CoPt (Amm2)

CoPt was modelled from NiPt (Amm2) by replacing Ni by Co.

Structure relaxed by r2SCAN in the program VASP. Also run on that structure: optPBE-vdW (VASP). Relaxed separately: PBEsol (VASP) and the machine-learned potential PET-OMat-S.

Computing times, on virtual CPUs of a shared Intel Xeon server
Method | k-points | One run
r2SCAN (VASP) | 9×10×10 | not given
r2SCAN (GPAW) | 9×10×10 | 18 min on 8 CPUs
PBEsol (VASP) | 9×10×10 | not given
optPBE-vdW (VASP) | 9×10×10 | not given
PET-OMat-S | n/a | under 1 s on 1 CPU
PBEsol+DMFT (w2dynamics) | 10×10×10 | not given
One run is the wall time to compute the 6-atom cell from scratch, at fixed geometry with those k-points, plus any analysis of its bands, orbitals and charges, which differs between methods. DMFT's k-points and times are for primitive cells, which can have fewer atoms, and one run covers its bands and all the iterations of its loop.

r2SCAN tends to overstate a metal's moments. optPBE-vdW is a nonlocal van der Waals functional whose exchange was fitted to molecular dimers. The density of states is a broadened average over interpolated bands, and can be 20% or more from the value at the Fermi level itself. The spins were started parallel, and another order may lie lower.

The crystal is orthorhombic (Amm2). Its primitive cell in fractional coordinates:
a, b, c = 4.292, 4.636, 4.636 Å; α, β, γ = 119.66°, 90°, 90°
Co 0 0.0124 0.0124
Co 0.5 0.3285 0.0027
Co 0.5 0.0027 0.3285
Pt 0.5 0.6821 0.6821
Pt 0 0.6634 0.3219
Pt 0 0.3219 0.6634

At 0 K, PET-OMat-S finds no imaginary vibration in a supercell of 48 atoms.

Formation energy (eV/atom): r2SCAN gives −0.099, PBEsol gives −0.037, PET-OMat-S gives −0.057
Spin moment per atom (μB): r2SCAN gives 1.20, PBEsol gives 1.12, optPBE-vdW gives 1.12
Volume per atom (Å³): r2SCAN gives 13.36, PBEsol gives 12.97, PET-OMat-S gives 13.52
Bulk modulus (GPa): PET-OMat-S gives 195
Density of states at E_F (states/eV per atom): r2SCAN gives 0.73, PBEsol gives 0.89, optPBE-vdW gives 0.94

It has no band gap in r2SCAN, and the states at the Fermi level are mainly Co d and Pt d. Dynamical mean-field theory (PBEsol+DMFT in w2dynamics; U = 7.3 eV and J = 0.88 eV on Co d) describes the paramagnet at 600 K. Such results depend on U and J. The paramagnet is a metal whose quasiparticles are damped, so its mass enhancement is rough. It has a mass enhancement of 2.9 and unscreened d moments of up to 1.4 μB.